Relaxed structures: LiNbO3

In LiNbO3, every Nb atom was replaced by Ta or Bi. Each began in the structure of LiNbO3, and the atoms and the lattice relaxed within its symmetry.

LiTaO3 (R-3c), unstable to distortion according to a learned potential, relaxed in PBEsol (Quantum ESPRESSO) (doubtful):
{"group": "R-3c", "cell": {"a": 5.172, "c": 13.629}, "sites": [["Li", "6a", 0, 0, 0.25], ["O", "18e", 0, 0.38, 0.25], ["Ta", "6b", 0, 0, 0]]}
